V2FeB2 (Pmc21)

The starting structure is that of Mo2MnB2 (P4/mbm), with Mo replaced by V, and Mn replaced by Fe.

Method
VASP relaxed the atoms and the lattice in PBE, with PBE PAW potentials (B, V_pv, Fe_pv), a 520 eV cutoff, Gaussian smearing of 0.1 eV and 9×5×3 k-points along the computed cell's own vectors. The spins are collinear and spin–orbit coupling is left out, so no moment has an orbital part. An atom's moment is the part within a sphere round it, so the atoms' moments needn't add up to the cell's. In a test, such moments on V to Ni lay typically 0.2 to 0.4 μB from measured ordered moments. In a test, a search of spin orders like the one below ended with antiparallel spins for three in four known antiferromagnets, and with parallel ones for seven in eight ferromagnets.

Computing times, on virtual CPUs of a shared Intel Xeon server
Method | k-points | Work | Runs | Total CPU time
PBE (VASP) | 9×5×3 | 1 cell of 20 atoms, relaxed | 8 | 2.3 h
A total includes any relaxation, mostly from another method's geometry, and further runs for band edges, spin states, other properties or references, whose cells and meshes can differ.

The relaxed crystal lies within 0.1 Å of the higher symmetry P4/mbm. In a test of crystals so near a higher symmetry, about one in twenty had stopped over 1 meV per atom short of its minimum. The PBE formation energy is against the pure elements, each relaxed by the same method, and has no fitted corrections. In a test on known compounds, such values lay typically 0.05 eV per atom from measured enthalpies, and over 0.18 in one case of ten. It doesn't show whether the crystal is stable against other compounds.

Structure
The crystal is orthorhombic (Pmc21). Its 20-atom cell in JSON:
{"lattice_angstrom": [[0.0, 0.0, 3.0577], [5.5612, 0.0, 0.0], [0.0, 11.0824, 0.0]], "species": ["B", "B", "B", "B", "B", "B", "B", "B", "V", "V", "V", "V", "V", "V", "V", "V", "Fe", "Fe", "Fe", "Fe"], "fractional": [[0.0, 0.1127, 0.3066], [0.0, 0.8863, 0.1931], [0.0, 0.6127, 0.4434], [0.0, 0.3863, 0.0569], [0.0, 0.1127, 0.8066], [0.0, 0.8863, 0.6931], [0.0, 0.6127, 0.9434], [0.0, 0.3863, 0.5569], [0.5, 0.6773, 0.0889], [0.5, 0.3226, 0.411], [0.5, 0.1773, 0.1611], [0.5, 0.8226, 0.339], [0.5, 0.6773, 0.5889], [0.5, 0.3226, 0.911], [0.5, 0.1773, 0.6611], [0.5, 0.8226, 0.839], [0.0, 0.5011, 0.2508], [0.0, 0.0011, 0.9992], [0.0, 0.5011, 0.7508], [0.0, 0.0011, 0.4992]]}

Spin moments in μB, in the same order of atoms:
PBE: 0.00 −0.02 0.00 −0.02 0.00 0.02 0.00 0.02 0.08 −0.03 0.08 0.03 −0.08 0.03 −0.08 −0.03 1.52 1.52 −1.52 −1.52

Results
Property | Method and value
Net spin moment of the 20-atom cell | PBE gives 0.00 μB
Formation energy | PBE gives −0.662 eV/atom
Volume | PBE gives 9.42 Å³ per atom

In PBE the state given has antiparallel spins that cancel, and no gap or one of under 0.1 eV. Its spins started with sizes of 3 μB on Fe. The cell was doubled to hold this order. The crystal was first relaxed from a start with parallel spins, and two other patterns of signs were then tried at that geometry. The lower lay 2 meV per atom of Fe below the first state, so it was relaxed in its turn and is the one given. The first had parallel spins, with a net moment of 6.93 μB for this cell. So small a difference leaves the true order open. The relaxation kept the symmetry of the atoms and their starting spins. Any distortions of under 0.02 Å were then averaged out. The crystal started in the space group P4/mbm and ended in Pmc21. That change may belong to this one state at 0 K, and need not be seen in a sample.